Crystal record: MgBeSi2As4 (I-4)

The starting structure is a calculated one from the Open Quantum Materials Database.

We optimised the atoms and lattice with plane-wave r2SCAN in our DFT code, keeping the symmetry. For comparison we relaxed it with the hybrid HSE06 (our DFT code) and PBEsol (our DFT code).

Computing times, on virtual CPUs of a shared AMD EPYC server
Method | k-points | One run
r2SCAN (our DFT code) | 7×7×7 | 81 s on 1 CPU
r2SCAN (VASP) | 7×7×7 | not given
PBEsol (our DFT code) | 7×7×7 | 60 s on 1 CPU
r2SCAN+rVV10+SOC (our DFT code) | 7×7×7 | 90 s on 2 CPUs
HSE06 (our DFT code) | 3×3×3 | 46 s on 1 CPU
HISS (our DFT code) | 3×3×3 | 51 s on 1 CPU
One run is the wall time to compute the 8-atom cell from scratch, at fixed geometry with those k-points, plus any analysis of its bands, orbitals and charges, which differs between methods. Semilocal runs correct the energies, forces and stresses of HSE06 (our DFT code) and HISS (our DFT code) for a coarse k-mesh, and a single run's time leaves them out.

The HSE06 k-mesh is coarse, which can put its gap about 0.1 eV off.

The crystal is tetragonal, I-4 (No. 82), with a = 5.577 Å, c = 10.883 Å. Its sites are Be 2d (1/2, 0, 1/4); Mg 2a (0, 0, 0); Si 2b (0, 0, 1/2), 2c (0, 1/2, 1/4); As 8g (0.270, 0.259, 0.1336). Mg has 4 As at 2.54 Å; Be has 4 As at 2.31 Å; Si has 4 As at 2.36 to 2.38 Å.

Property | Method and value
Band gap (eV) | r2SCAN gives 1.48, HSE06 gives 1.78, PBEsol gives 1.05
Formation energy (eV/atom) | r2SCAN gives −0.317, HSE06 gives −0.309, PBEsol gives −0.202
Volume per atom (Å³) | r2SCAN gives 21.15, HSE06 gives 21.12, PBEsol gives 20.99
Bulk modulus (GPa) | PBEsol gives 71
Harmonic-mean electron mass (m_e) | r2SCAN gives 0.380, HSE06 gives 0.358, PBEsol gives 0.440
Harmonic-mean hole mass (m_e) | r2SCAN gives 0.27, HSE06 gives 0.26, PBEsol gives 0.25

In r2SCAN the gap is direct; the valence edge is mainly As p. BEEF-vdW in the program VASP disagrees on the harmonic-mean electron mass, giving 0.239 m_e.

At 0 K, r2SCAN finds no imaginary vibration at the zone centre.